Relaxed structures: Cd3Hg2Te5

In Cd3Hg2Te5, one Te atom in 15 (site 2 of 5) was replaced by P, As or Sb. All runs used one cell of 30 atoms, in which the atoms and the lattice relaxed.

P substituting for Te (site 2 of 5) in Cd3Hg2Te5 (Cm), 1 in 15, relaxed in r2SCAN:
30
Lattice="7.6374 6.9162 -0.0127 -7.6374 6.9162 0.0127 -5.5708 0 9.7944" pbc="T T T"
Cd -0.009 0.004 0.014
Cd -0.009 4.606 0.014
Te 0.755 2.305 1.468
Te 0.669 6.947 1.457
Hg -3.986 9.222 1.54
Te 0.669 11.496 1.457
Hg -4.165 4.619 1.987
Hg 3.472 6.908 1.974
Te -3.51 6.991 3.382
Te -3.51 11.452 3.382
Te -3.456 2.305 3.456
Cd -0.646 2.305 3.926
Cd -0.733 6.899 3.912
Cd -0.733 11.544 3.912
Te -0.034 4.616 5.433
Te -7.672 6.911 5.445
Te -0.025 9.222 5.384
Hg -4.873 2.305 5.936
Hg -4.869 6.939 5.862
Hg -4.869 11.504 5.862
Te -4.129 4.627 7.364
Te -11.766 6.9 7.377
Te -4.209 9.222 7.407
Cd -1.415 9.222 7.85
Cd -1.34 4.396 7.987
Cd -8.978 7.131 8
P -8.296 9.222 9.229
Te -8.36 4.649 9.295
Te -0.723 6.878 9.282
Cd -5.84 9.222 9.78

P substituting for Te (site 2 of 5) in Cd3Hg2Te5 (Cm), 1 in 15, relaxed in PBEsol:
30
Lattice="7.5589 6.8471 -0.0125 -7.5589 6.8471 0.0125 -5.5136 0 9.688" pbc="T T T"
Cd -0.008 0.005 0.013
Cd -0.008 4.56 0.013
Te 0.663 6.879 1.437
Te 0.663 11.38 1.437
Te 0.752 2.282 1.451
Hg -3.947 9.129 1.558
Hg 3.436 6.842 1.945
Hg -4.123 4.57 1.958
Te -3.475 6.918 3.346
Te -3.475 11.341 3.346
Te -3.42 2.282 3.416
Cd -0.64 2.282 3.881
Cd -0.726 6.829 3.868
Cd -0.726 11.43 3.868
Te -0.023 9.129 5.32
Te -0.037 4.569 5.375
Te -7.595 6.842 5.387
Hg -4.821 6.868 5.804
Hg -4.821 11.391 5.804
Hg -4.822 2.282 5.868
Te -4.083 4.581 7.284
Te -11.642 6.831 7.297
Te -4.164 9.129 7.331
Cd -1.397 9.129 7.761
Cd -1.327 4.351 7.9
Cd -8.886 7.061 7.912
P -8.217 9.129 9.139
Te -8.273 4.605 9.188
Te -0.714 6.807 9.175
Cd -5.78 9.129 9.672

As substituting for Te (site 2 of 5) in Cd3Hg2Te5 (Cm), 1 in 15, relaxed in r2SCAN:
30
Lattice="7.6567 6.9345 -0.0113 -7.6567 6.9345 0.0113 -5.583 0 9.814" pbc="T T T"
Cd -0.012 0.006 0.019
Cd -0.012 4.617 0.019
Te 0.737 2.312 1.477
Te 0.685 6.953 1.465
Te 0.685 11.539 1.465
Hg -4.028 9.246 1.597
Hg -4.17 4.638 2.001
Hg 3.487 6.919 1.99
Te -3.51 7.003 3.404
Te -3.51 11.489 3.404
Te -3.472 2.312 3.463
Cd -0.664 2.312 3.937
Cd -0.728 6.925 3.917
Cd -0.728 11.567 3.917
Te -0.035 4.631 5.428
Te -7.692 6.927 5.439
Te -0.017 9.246 5.393
Hg -4.88 2.311 5.945
Hg -4.891 6.955 5.874
Hg -4.891 11.537 5.874
Te -4.161 4.642 7.377
Te -11.817 6.915 7.389
Te -4.202 9.246 7.402
Cd -1.409 9.246 7.858
Cd -1.368 4.477 7.969
Cd -9.025 7.08 7.981
As -8.301 9.246 9.225
Te -8.379 4.643 9.323
Te -0.722 6.914 9.312
Cd -5.769 9.246 9.81

As substituting for Te (site 2 of 5) in Cd3Hg2Te5 (Cm), 1 in 15, relaxed in PBEsol:
30
Lattice="7.5791 6.8662 -0.0113 -7.5791 6.8662 0.0113 -5.5266 0 9.7097" pbc="T T T"
Cd -0.011 0.007 0.018
Cd -0.011 4.571 0.018
Te 0.679 6.885 1.447
Te 0.679 11.425 1.447
Te 0.733 2.289 1.461
Hg -3.992 9.155 1.615
Hg -4.128 4.59 1.973
Hg 3.451 6.854 1.962
Te -3.437 2.289 3.425
Te -3.476 6.931 3.369
Te -3.476 11.379 3.369
Cd -0.659 2.289 3.893
Cd -0.721 6.856 3.873
Cd -0.721 11.454 3.873
Te -0.016 9.155 5.33
Te -0.036 4.585 5.369
Te -7.615 6.859 5.381
Hg -4.843 6.885 5.817
Hg -4.843 11.425 5.817
Hg -4.831 2.289 5.879
Te -4.116 4.596 7.299
Te -11.696 6.848 7.311
Te -4.157 9.155 7.325
Cd -1.392 9.155 7.771
Cd -1.355 4.435 7.881
Cd -8.934 7.009 7.892
As -8.223 9.155 9.137
Te -8.293 4.598 9.219
Te -0.714 6.845 9.208
Cd -5.708 9.155 9.704

Sb substituting for Te (site 2 of 5) in Cd3Hg2Te5 (Cm), 1 in 15, relaxed in r2SCAN:
30
Lattice="7.6932 6.9682 -0.0096 -7.6932 6.9682 0.0096 -5.6074 0 9.8557" pbc="T T T"
Cd -0.012 0.008 0.026
Cd -0.012 4.637 0.026
Cd -0.033 9.291 0.005
Te 0.696 2.323 1.501
Te 0.72 6.967 1.477
Te 0.72 11.615 1.477
Hg -4.122 9.291 1.725
Hg -4.172 4.681 2.022
Hg 3.521 6.933 2.013
Te -3.505 2.323 3.471
Te -3.515 7.024 3.455
Te -3.515 11.557 3.455
Cd -0.715 6.978 3.919
Cd -0.715 11.603 3.919
Cd -0.706 2.323 3.963
Te -0.042 4.663 5.417
Te -7.735 6.951 5.426
Te 0.002 9.291 5.408
Hg -4.941 6.985 5.909
Hg -4.941 11.597 5.909
Hg -4.887 2.323 5.961
Te -4.215 4.67 7.404
Te -4.185 9.291 7.398
Te -4.215 13.911 7.404
Cd -1.415 4.624 7.935
Cd -9.108 6.99 7.944
Cd -1.393 9.291 7.873
Sb -8.335 9.291 9.262
Te -8.412 4.633 9.374
Te -0.718 6.981 9.364

Sb substituting for Te (site 2 of 5) in Cd3Hg2Te5 (Cm), 1 in 15, relaxed in PBEsol:
30
Lattice="7.6148 6.8991 -0.0099 -7.6148 6.8991 0.0099 -5.5508 0 9.7508" pbc="T T T"
Cd -0.01 0.008 0.025
Cd -0.01 4.591 0.025
Cd -0.034 9.199 0.002
Te 0.693 2.3 1.486
Te 0.712 6.9 1.457
Te 0.712 11.498 1.457
Hg -4.087 9.199 1.74
Hg -4.131 4.628 1.993
Hg 3.483 6.87 1.983
Te -3.471 2.3 3.434
Te -3.479 6.952 3.418
Te -3.479 11.446 3.418
Cd -0.701 2.3 3.92
Cd -0.709 6.908 3.876
Cd -0.709 11.49 3.876
Te 0.002 9.199 5.346
Te -0.042 4.616 5.359
Te -7.656 6.883 5.369
Hg -4.889 6.914 5.85
Hg -4.889 11.484 5.85
Hg -4.84 2.3 5.898
Te -4.169 4.623 7.326
Te -4.143 9.199 7.32
Te -4.169 13.775 7.326
Cd -1.399 4.578 7.846
Cd -1.378 9.199 7.787
Cd -9.014 6.92 7.856
Sb -8.258 9.199 9.173
Te -8.324 4.588 9.271
Te -0.71 6.911 9.261
